KLaSn2O6 (Imm2)

The starting structure is that of SrSnO3 (Imma), with Sr replaced by equal parts of K and La in one ordered arrangement.

How was it computed?
Our DFT code relaxed the cell in HSE06, with our DFT code's soft PAW datasets, plane waves to 420 eV, Gaussian smearing of 0.02 eV. A copy was also relaxed with r2SCAN (our DFT code) and the machine-learned potential MACE-MPA-0.

Computing times, on virtual CPUs of a shared AMD EPYC server
Method | k-points | One run
HSE06 (our DFT code) | 6×6×6 | 86 s on 4 CPUs
HSE06 (VASP) | 3×3×3 | not given
r2SCAN (our DFT code) | 6×6×6 | 53 s on 1 CPU
r2SCAN+D3(BJ) (our DFT code) | 6×6×6 | 41 s on 1 CPU
LC-ωPBE (our DFT code) | 3×3×3 | 72 s on 1 CPU
MACE-MPA-0 | n/a | under 1 s on 1 CPU
One run is the wall time to compute the 10-atom cell from scratch, at fixed geometry with those k-points, plus any analysis of its bands, orbitals and charges, which differs between methods. Semilocal runs correct the energies, forces and stresses of HSE06 (VASP) and LC-ωPBE (our DFT code) for a coarse k-mesh, and a single run's time leaves them out.

Where are the atoms?
data_KLaSn2O6
_symmetry_space_group_name_H-M 'Imm2'
_symmetry_Int_Tables_number 44
_cell_length_a 5.728
_cell_length_b 8.035
_cell_length_c 5.744
_cell_angle_alpha 90
_cell_angle_beta 90
_cell_angle_gamma 90
loop_
_atom_site_label
_atom_site_fract_x
_atom_site_fract_y
_atom_site_fract_z
O1 0.2653 0.208 0.2649
O2 0 0 0.555
O3 0 0.5 0.4054
K1 0 0 0.0012
Sn1 0 0.2496 0.498
La1 0.5 0 0.4829

What does the calculation predict?
Property | HSE06 | r2SCAN | MACE-MPA-0
Band gap (eV) | 3.42 | 2.45 | n/a
Formation energy (eV/atom) | −2.145 | −2.342 | −2.248
Volume per atom (Å³) | 13.22 | 13.28 | 13.70
Harmonic-mean electron mass (m_e) | n/a | 0.377 | n/a

In HSE06 the gap is indirect; the conduction edge is mainly Sn s and O s. LC-ωPBE typically makes a semiconductor's gap 4.5 eV too wide. The hybrid LC-ωPBE in our DFT code disagrees on the band gap, giving 9.21 eV. BEEF-vdW typically makes a semiconductor's gap 0.9 eV too narrow. BEEF-vdW in the program VASP disagrees on the band gap, giving 1.47 eV.

What is known of its stability?
At 0 K, PBEsol in our DFT code finds it unstable, with imaginary vibration at the zone centre (down to 95i cm⁻¹).